Relaxed structures: ScTi2Pt9

One point defect at a time was put into ScTi2Pt9: B interstitial; H interstitial. The perfect cell has 24 atoms. Its lattice was held, and the atoms relaxed.

ScTi2Pt9 (P4/mmm), relaxed in r2SCAN (VASP):
{"group": "P4/mmm", "cell": {"a": 3.942, "c": 11.838}, "sites": [["Pt", "1c", 0.5, 0.5, 0], ["Pt", "2e", 0, 0.5, 0.5], ["Pt", "2h", 0.5, 0.5, 0.3363], ["Pt", "4i", 0, 0.5, 0.1732], ["Sc", "1a", 0, 0, 0], ["Ti", "2g", 0, 0, 0.3325]]}

ScTi2Pt9 (P4/mmm), relaxed in PBEsol (VASP):
{"group": "P4/mmm", "cell": {"a": 3.914, "c": 11.757}, "sites": [["Pt", "1c", 0.5, 0.5, 0], ["Pt", "2e", 0, 0.5, 0.5], ["Pt", "2h", 0.5, 0.5, 0.3362], ["Pt", "4i", 0, 0.5, 0.1728], ["Sc", "1a", 0, 0, 0], ["Ti", "2g", 0, 0, 0.3325]]}

ScTi2Pt9 (P4/mmm), relaxed in BEEF-vdW (VASP):
{"group": "P4/mmm", "cell": {"a": 3.981, "c": 11.956}, "sites": [["Pt", "1c", 0.5, 0.5, 0], ["Pt", "2e", 0, 0.5, 0.5], ["Pt", "2h", 0.5, 0.5, 0.3363], ["Pt", "4i", 0, 0.5, 0.1731], ["Sc", "1a", 0, 0, 0], ["Ti", "2g", 0, 0, 0.3325]]}

A neutral B interstitial in ScTi2Pt9 (P4/mmm), 24-atom cell, relaxed in r2SCAN (VASP):
{"group": "I4mm", "cell": {"a": 5.575, "c": 23.676}, "sites": [["B", "2a", 0, 0, 0.4186], ["Pt", "2a", 0, 0, 0.0017], ["Pt", "2a", 0, 0, 0.1682], ["Pt", "2a", 0, 0, 0.3286], ["Pt", "2a", 0, 0, 0.5057], ["Pt", "2a", 0, 0, 0.6678], ["Pt", "2a", 0, 0, 0.8298], ["Pt", "8c", 0.2405, 0.2405, 0.9138], ["Pt", "8c", 0.2486, 0.2486, 0.0874], ["Pt", "8c", 0.2494, 0.2494, 0.749], ["Sc", "4b", 0, 0.5, 0.0029], ["Ti", "4b", 0, 0.5, 0.166], ["Ti", "4b", 0, 0.5, 0.3286]]}

A neutral B interstitial in ScTi2Pt9 (P4/mmm), 24-atom cell, relaxed in PBEsol (VASP):
{"group": "I4mm", "cell": {"a": 5.536, "c": 23.513}, "sites": [["B", "2a", 0, 0, 0.4184], ["Pt", "2a", 0, 0, 0.0018], ["Pt", "2a", 0, 0, 0.1682], ["Pt", "2a", 0, 0, 0.3283], ["Pt", "2a", 0, 0, 0.506], ["Pt", "2a", 0, 0, 0.6677], ["Pt", "2a", 0, 0, 0.8298], ["Pt", "8c", 0.24, 0.24, 0.9139], ["Pt", "8c", 0.2485, 0.2485, 0.0873], ["Pt", "8c", 0.2493, 0.2493, 0.749], ["Sc", "4b", 0, 0.5, 0.0027], ["Ti", "4b", 0, 0.5, 0.166], ["Ti", "4b", 0, 0.5, 0.3289]]}

A neutral B interstitial in ScTi2Pt9 (P4/mmm), 24-atom cell, relaxed in BEEF-vdW (VASP):
{"group": "I4mm", "cell": {"a": 5.63, "c": 23.912}, "sites": [["B", "2a", 0, 0, 0.4181], ["Pt", "2a", 0, 0, 0.0017], ["Pt", "2a", 0, 0, 0.1682], ["Pt", "2a", 0, 0, 0.3286], ["Pt", "2a", 0, 0, 0.5053], ["Pt", "2a", 0, 0, 0.6678], ["Pt", "2a", 0, 0, 0.83], ["Pt", "8c", 0.2409, 0.2409, 0.9139], ["Pt", "8c", 0.2487, 0.2487, 0.0873], ["Pt", "8c", 0.2494, 0.2494, 0.749], ["Sc", "4b", 0, 0.5, 0.003], ["Ti", "4b", 0, 0.5, 0.166], ["Ti", "4b", 0, 0.5, 0.3286]]}

A neutral H interstitial in ScTi2Pt9 (P4/mmm), 24-atom cell, relaxed in r2SCAN (VASP):
{"group": "I4mm", "cell": {"a": 5.575, "c": 23.676}, "sites": [["H", "2a", 0, 0, 0.4274], ["Pt", "2a", 0, 0, 0.1678], ["Pt", "2a", 0, 0, 0.33], ["Pt", "2a", 0, 0, 0.5021], ["Pt", "2a", 0, 0, 0.6677], ["Pt", "2a", 0, 0, 0.831], ["Pt", "2a", 0, 0, 0.9999], ["Pt", "8c", 0.2473, 0.2473, 0.9127], ["Pt", "8c", 0.2494, 0.2494, 0.0866], ["Pt", "8c", 0.2497, 0.2497, 0.7493], ["Sc", "4b", 0, 0.5, 0.0006], ["Ti", "4b", 0, 0.5, 0.1657], ["Ti", "4b", 0, 0.5, 0.3315]]}

A neutral H interstitial in ScTi2Pt9 (P4/mmm), 24-atom cell, relaxed in PBEsol (VASP):
{"group": "I4mm", "cell": {"a": 5.536, "c": 23.513}, "sites": [["H", "2a", 0, 0, 0.4257], ["Pt", "2a", 0, 0, 0.0001], ["Pt", "2a", 0, 0, 0.1678], ["Pt", "2a", 0, 0, 0.3301], ["Pt", "2a", 0, 0, 0.5022], ["Pt", "2a", 0, 0, 0.6677], ["Pt", "2a", 0, 0, 0.831], ["Pt", "8c", 0.2471, 0.2471, 0.9129], ["Pt", "8c", 0.2494, 0.2494, 0.0865], ["Pt", "8c", 0.2497, 0.2497, 0.7494], ["Sc", "4b", 0, 0.5, 0.0006], ["Ti", "4b", 0, 0.5, 0.1658], ["Ti", "4b", 0, 0.5, 0.3317]]}

A neutral H interstitial in ScTi2Pt9 (P4/mmm), 24-atom cell, relaxed in BEEF-vdW (VASP):
{"group": "I4mm", "cell": {"a": 5.63, "c": 23.912}, "sites": [["H", "2a", 0, 0, 0.4274], ["Pt", "2a", 0, 0, 0.1679], ["Pt", "2a", 0, 0, 0.33], ["Pt", "2a", 0, 0, 0.502], ["Pt", "2a", 0, 0, 0.6677], ["Pt", "2a", 0, 0, 0.831], ["Pt", "2a", 0, 0, 0.9999], ["Pt", "8c", 0.2473, 0.2473, 0.9127], ["Pt", "8c", 0.2494, 0.2494, 0.0865], ["Pt", "8c", 0.2497, 0.2497, 0.7493], ["Sc", "4b", 0, 0.5, 0.0006], ["Ti", "4b", 0, 0.5, 0.1658], ["Ti", "4b", 0, 0.5, 0.3315]]}
